Computed properties of AlB5As6 (Amm2)

AlB5As6 was built from AlB5N6 (Amm2; itself made from BN by substitution) by replacing N by As.

We optimised the atoms and lattice with plane-wave PBE+D3(BJ) in our DFT code, keeping the symmetry.

Computing times, on virtual CPUs of a shared Intel Xeon (Granite Rapids) server
Method | k-points | One run
PBE+D3(BJ) (our DFT code) | 10×10×4 | 3 min on 2 CPUs
r2SCAN+D3(BJ) (VASP) | 10×10×4 | not given
One run is the wall time to compute the 12-atom cell from scratch, at fixed geometry with those k-points, plus any analysis of its bands, orbitals and charges, which differs between methods.

The cell's proportions changed by 26% as it relaxed. A machine-learned potential finds that this structure, once disturbed, distorts and gains at least 141 meV per atom.

data_AlB5As6
_symmetry_space_group_name_H-M 'Amm2'
_symmetry_Int_Tables_number 38
_cell_length_a 7.031
_cell_length_b 3.452
_cell_length_c 18.332
_cell_angle_alpha 90
_cell_angle_beta 90
_cell_angle_gamma 90
loop_
_atom_site_label
_atom_site_fract_x
_atom_site_fract_y
_atom_site_fract_z
B1 0.5 0 0.0087
B2 0 0 0.9987
B3 0.5 0 0.6599
B4 0 0 0.6649
B5 0 0 0.3313
As1 0 0 0.5544
As2 0.5 0 0.1121
As3 0 0 0.2208
As4 0.5 0 0.7627
As5 0 0 0.8877
As6 0.5 0 0.461
Al1 0.5 0 0.3379

Al has 3 As at 2.21 to 2.26 Å; B has 3 As at 1.88 to 2.03 Å.

Property | PBE+D3(BJ)
Formation energy (eV/atom) | 0.496
Volume per atom (Å³) | 18.54

It has no band gap in PBE+D3(BJ).

In PBE+D3(BJ) it is unstable against its elements.